Relaxed structures: Zn3S2Se

One point defect at a time was put into strained Zn3S2Se: Se vacancy; S interstitial. The perfect cell has 30 atoms. Its lattice was held, and the atoms relaxed.

Zn3S2Se (I-4m2), under -1.5% of biaxial strain in the (001) plane, relaxed in PBEsol (GPAW):
{"group": "I-4m2", "cell": {"a": 3.794, "c": 16.624}, "sites": [["S", "4f", 0, 0.5, 0.5804], ["Se", "2c", 0, 0.5, 0.25], ["Zn", "2a", 0, 0, 0], ["Zn", "4e", 0, 0, 0.3392]]}

A neutral Se vacancy in Zn3S2Se (I-4m2), under -1.5% of biaxial strain in the (001) plane, 30-atom cell, relaxed in PBEsol (GPAW):
29
Lattice="7.5883 -3.7941 0 -3.7941 -7.5883 0 5.6912 1.8971 -8.3122" pbc="T T T"
Zn 9.464 -5.707 -8.305
Zn 5.711 -1.886 -8.305
S 3.794 -5.688 -6.964
S 11.381 -1.907 -6.966
S 7.549 -5.665 -6.945
S 3.793 -1.9 -6.935
S 7.625 -1.927 -6.944
Zn 3.653 -7.597 -5.723
Zn 7.734 -7.585 -5.729
Zn 3.808 -3.791 -5.583
Zn 3.779 -0.008 -5.582
Zn 7.587 -3.796 -5.533
Se 1.932 -7.651 -4.092
Se 5.675 -4.06 -4.073
Se 1.86 -3.737 -4.093
Se 9.499 -3.534 -4.073
Zn 5.692 -8.847 -2.899
Zn 5.686 -6.334 -2.898
Zn 5.728 -2.064 -2.652
Zn 1.858 -1.736 -2.652
Zn 1.895 -5.694 -2.605
S 3.85 -9.469 -1.369
S 3.842 -5.739 -1.366
S -0.051 -5.648 -1.366
S -0.059 -1.919 -1.369
S 3.793 -1.9 -1.35
Zn -0.016 -7.557 -0.05
Zn 7.588 -3.797 -0.067
Zn 3.807 -3.83 -0.049

A neutral S interstitial in Zn3S2Se (I-4m2), under -1.5% of biaxial strain in the (001) plane, 30-atom cell, relaxed in PBEsol (GPAW):
31
Lattice="7.5883 -3.7941 0 -3.7941 -7.5883 0 5.6912 1.8971 -8.3122" pbc="T T T"
Zn 13.12 -1.984 -8.301
Zn 5.776 -1.945 -8.274
S 8.024 -4.833 -7.327
S 3.571 -5.657 -6.971
S 11.283 -2.11 -6.958
S 3.902 -1.98 -6.955
S 7.641 -1.643 -6.979
S 6.711 -6.18 -6.502
Zn 3.78 -7.444 -5.557
Zn 3.814 -3.835 -5.616
Zn 3.784 -0.149 -5.591
Zn 7.554 -8 -5.453
Zn 7.758 -3.411 -5.538
Se 5.775 -3.786 -4.225
Se 1.878 -7.604 -4.117
Se 1.905 -3.892 -4.136
Se 5.618 -7.739 -4.014
Se 9.544 -3.816 -4.037
Zn 5.793 -5.697 -2.786
Zn 1.826 -1.99 -2.694
Zn 5.681 -1.935 -2.697
Zn 1.905 -5.758 -2.586
Zn 5.678 -9.576 -2.488
S 3.913 -5.664 -1.451
S 3.755 -1.979 -1.43
S 3.715 -9.554 -1.277
S -0.014 -1.962 -1.332
S 0.017 -5.773 -1.236
Zn -0.295 -7.765 -0.057
Zn 4.081 -7.602 -0.146
Zn 3.778 -3.819 -0.045
